Relaxed structures: Ga3AlN4

Biaxial strain was applied to Ga3AlN4 in the (001) plane. Positive strain is tensile. Indices refer to the conventional cell of the ordered crystal (Cm). On the hexagonal axes of the simpler crystal in which Al and Ga aren't told apart, (001) is of the type {10-11}. The atoms and the rest of the lattice relaxed, so that the only stress is the imposed one.

Ga3AlN4 (Cm), -1% biaxial strain in the (001) plane, relaxed in PBE (VASP):
{"group": "Cm", "cell": {"a": 11.651, "b": 3.164, "c": 5.546, "beta": 117.55}, "sites": [["Al", "2a", 0.2512, 0, 0.5851], ["Ga", "2a", 0.0015, 0.5, 0.1695], ["Ga", "2a", 0.2506, 0.5, 0.0843], ["Ga", "2a", 0.4993, 0.5, 0.6657], ["N", "2a", 0.0613, 0.5, 0.8949], ["N", "2a", 0.0665, 0, 0.4013], ["N", "2a", 0.3083, 0.5, 0.4803], ["N", "2a", 0.3113, 0, 0.969]]}

Ga3AlN4 (Cm), +1% biaxial strain in the (001) plane, relaxed in PBE (VASP):
{"group": "Cm", "cell": {"a": 11.742, "b": 3.228, "c": 5.518, "beta": 117.17}, "sites": [["Al", "2a", 0.2489, 0.5, 0.0818], ["Ga", "2a", 0.001, 0, 0.6666], ["Ga", "2a", 0.2496, 0, 0.5816], ["Ga", "2a", 0.4984, 0, 0.1658], ["N", "2a", 0.1884, 0.5, 0.3498], ["N", "2a", 0.1918, 0, 0.8673], ["N", "2a", 0.4333, 0.5, 0.2667], ["N", "2a", 0.4386, 0, 0.7704]]}

Ga3AlN4 (Cm), +2% biaxial strain in the (001) plane, relaxed in PBE (VASP):
{"group": "Cm", "cell": {"a": 11.715, "b": 3.26, "c": 5.504, "beta": 116.31}, "sites": [["Al", "2a", 0.249, 0.5, 0.0815], ["Ga", "2a", 0.0011, 0, 0.6663], ["Ga", "2a", 0.2497, 0, 0.581], ["Ga", "2a", 0.4984, 0, 0.1655], ["N", "2a", 0.1883, 0.5, 0.3514], ["N", "2a", 0.1917, 0, 0.869], ["N", "2a", 0.4332, 0.5, 0.2659], ["N", "2a", 0.4387, 0, 0.7694]]}

Ga3AlN4 (Cm), +2% biaxial strain in the (001) plane, other dimensions held, relaxed in PBE (VASP):
{"group": "Cm", "cell": {"a": 11.844, "b": 3.26, "c": 5.556, "beta": 117.04}, "sites": [["Al", "2a", 0.251, 0, 0.9181], ["Ga", "2a", 0.0016, 0.5, 0.8342], ["Ga", "2a", 0.2504, 0.5, 0.4184], ["Ga", "2a", 0.4991, 0.5, 0.3333], ["N", "2a", 0.0614, 0.5, 0.2299], ["N", "2a", 0.0668, 0, 0.7335], ["N", "2a", 0.3083, 0.5, 0.1324], ["N", "2a", 0.3116, 0, 0.6501]]}
